Relaxed structures: HfV2Ga4

In HfV2Ga4, every Ga atom was replaced by Al or In. Each began in the structure of HfV2Ga4, and the atoms and the lattice relaxed within its symmetry.

HfV2Ga4 (I4/mmm), relaxed in MS-PBEl (VASP):
{"group": "I4/mmm", "cell": {"a": 6.407, "c": 5.18}, "sites": [["Ga", "8h", 0.1983, 0.1983, 0.5], ["Hf", "2a", 0, 0, 0], ["V", "4d", 0, 0.5, 0.25]]}

HfV2Ga4 (I4/mmm), relaxed in HSE03+SOC (our DFT code):
{"group": "I4/mmm", "cell": {"a": 6.421, "c": 5.15}, "sites": [["Ga", "8h", 0.1975, 0.1975, 0.5], ["Hf", "2a", 0, 0, 0], ["V", "4d", 0, 0.5, 0.25]]}

HfV2Al4 (I4/mmm), relaxed in PBEsol (our DFT code):
{"group": "I4/mmm", "cell": {"a": 6.517, "c": 5.069}, "sites": [["Al", "8h", 0.1969, 0.1969, 0.5], ["Hf", "2a", 0, 0, 0], ["V", "4d", 0, 0.5, 0.25]]}

HfV2Al4 (I4/mmm), relaxed in MS-PBEl (VASP):
{"group": "I4/mmm", "cell": {"a": 6.55, "c": 5.131}, "sites": [["Al", "8h", 0.1971, 0.1971, 0.5], ["Hf", "2a", 0, 0, 0], ["V", "4d", 0, 0.5, 0.25]]}

HfV2Al4 (I4/mmm), relaxed in HSE06 (our DFT code):
{"group": "I4/mmm", "cell": {"a": 6.522, "c": 5.093}, "sites": [["Al", "8h", 0.1966, 0.1966, 0.5], ["Hf", "2a", 0, 0, 0], ["V", "4d", 0, 0.5, 0.25]]}

HfV2Al4 (I4/mmm), relaxed in HSE03+SOC (our DFT code):
{"group": "I4/mmm", "cell": {"a": 6.527, "c": 5.096}, "sites": [["Al", "8h", 0.1967, 0.1967, 0.5], ["Hf", "2a", 0, 0, 0], ["V", "4d", 0, 0.5, 0.25]]}

HfV2In4 (I4/mmm), relaxed in PBEsol (our DFT code):
{"group": "I4/mmm", "cell": {"a": 6.933, "c": 5.481}, "sites": [["Hf", "2a", 0, 0, 0], ["In", "8h", 0.2031, 0.2031, 0.5], ["V", "4d", 0, 0.5, 0.25]]}

HfV2In4 (I4/mmm), relaxed in MS-PBEl (VASP):
{"group": "I4/mmm", "cell": {"a": 6.972, "c": 5.538}, "sites": [["Hf", "2a", 0, 0, 0], ["In", "8h", 0.2034, 0.2034, 0.5], ["V", "4d", 0, 0.5, 0.25]]}

HfV2In4 (I4/mmm), relaxed in HSE06 (our DFT code):
{"group": "I4/mmm", "cell": {"a": 6.972, "c": 5.513}, "sites": [["Hf", "2a", 0, 0, 0], ["In", "8h", 0.2031, 0.2031, 0.5], ["V", "4d", 0, 0.5, 0.25]]}

HfV2In4 (I4/mmm), relaxed in HSE03+SOC (our DFT code):
{"group": "I4/mmm", "cell": {"a": 6.988, "c": 5.531}, "sites": [["Hf", "2a", 0, 0, 0], ["In", "8h", 0.203, 0.203, 0.5], ["V", "4d", 0, 0.5, 0.25]]}

HfV2Al4 (I4/mmm), held on the lattice of HfV2Ga4, relaxed in r2SCAN (our DFT code):
{"group": "I4/mmm", "cell": {"a": 6.405, "c": 5.148}, "sites": [["Al", "8h", 0.1969, 0.1969, 0.5], ["Hf", "2a", 0, 0, 0], ["V", "4d", 0, 0.5, 0.25]]}

HfV2Al4 (I4/mmm), held on the lattice of HfV2Ga4, relaxed in PBEsol (our DFT code):
{"group": "I4/mmm", "cell": {"a": 6.375, "c": 5.119}, "sites": [["Al", "8h", 0.1975, 0.1975, 0.5], ["Hf", "2a", 0, 0, 0], ["V", "4d", 0, 0.5, 0.25]]}

HfV2Al4 (I4/mmm), held on the lattice of HfV2Ga4, relaxed in MS-PBEl (VASP):
{"group": "I4/mmm", "cell": {"a": 6.406, "c": 5.184}, "sites": [["Al", "8h", 0.1977, 0.1977, 0.5], ["Hf", "2a", 0, 0, 0], ["V", "4d", 0, 0.5, 0.25]]}

HfV2Al4 (I4/mmm), held on the lattice of HfV2Ga4, relaxed in HSE06 (our DFT code):
{"group": "I4/mmm", "cell": {"a": 6.414, "c": 5.145}, "sites": [["Al", "8h", 0.1971, 0.1971, 0.5], ["Hf", "2a", 0, 0, 0], ["V", "4d", 0, 0.5, 0.25]]}

HfV2Al4 (I4/mmm), held on the lattice of HfV2Ga4, relaxed in HSE03+SOC (our DFT code):
{"group": "I4/mmm", "cell": {"a": 6.421, "c": 5.15}, "sites": [["Al", "8h", 0.1971, 0.1971, 0.5], ["Hf", "2a", 0, 0, 0], ["V", "4d", 0, 0.5, 0.25]]}
